Tetragonal Co2Cu2Al from first principles

The starting structure is that of Cu (Fm-3m), with 1/5 of the Cu replaced by Al and 2/5 of the Cu replaced by Co in one ordered arrangement.

How was it computed?
The geometry is from PBE (VASP, 500 eV cutoff) under symmetry constraints. Values from the machine-learned potential PET-OMat-S follow a separate relaxation.

Computing times, on virtual CPUs of a shared server
Method | k-points | One run
PBE (VASP) | 13×13×13 | 3.2 min on 2 CPUs
PET-OMat-S | n/a | under 1 s on 1 CPU
One run is the wall time to compute the 5-atom cell from scratch, at fixed geometry with those k-points, plus any analysis of its bands, orbitals and charges, which differs between methods.

The density of states is a broadened average over interpolated bands, and can be 20% or more from the value at the Fermi level itself. Bulk Co2Cu2Al was computed with parallel spins. At its relaxed geometry under PBE, the lower of two antiparallel starts ends within 15 meV per magnetic atom, so the true order is left open.

Where are the atoms?
{"space_group": "I4/mmm (No. 139)", "abc_angstrom": [2.831, 2.831, 14.54], "angles": [90, 90, 90], "sites": [["Al", "2a", 0, 0, 0], ["Co", "4e", 0, 0, 0.4023], ["Cu", "4e", 0, 0, 0.1997]]}

What does the calculation predict?
Formation energy (eV/atom): PBE gives −0.073, PET-OMat-S gives −0.071
Spin moment per atom (μB): PBE gives 0.27
Volume per atom (Å³): PBE gives 11.65, PET-OMat-S gives 11.55
Bulk modulus (GPa): PET-OMat-S gives 159
Density of states at E_F (states/eV per atom): PBE gives 0.98

It has no band gap in PBE, and the states at the Fermi level are mainly Co d. The force field EAM disagrees on the bulk modulus, giving 94 GPa.

What is known of its stability?
At 0 K, PET-OMat-S finds it unstable, with imaginary vibration in a supercell of 80 atoms (down to 41i cm⁻¹).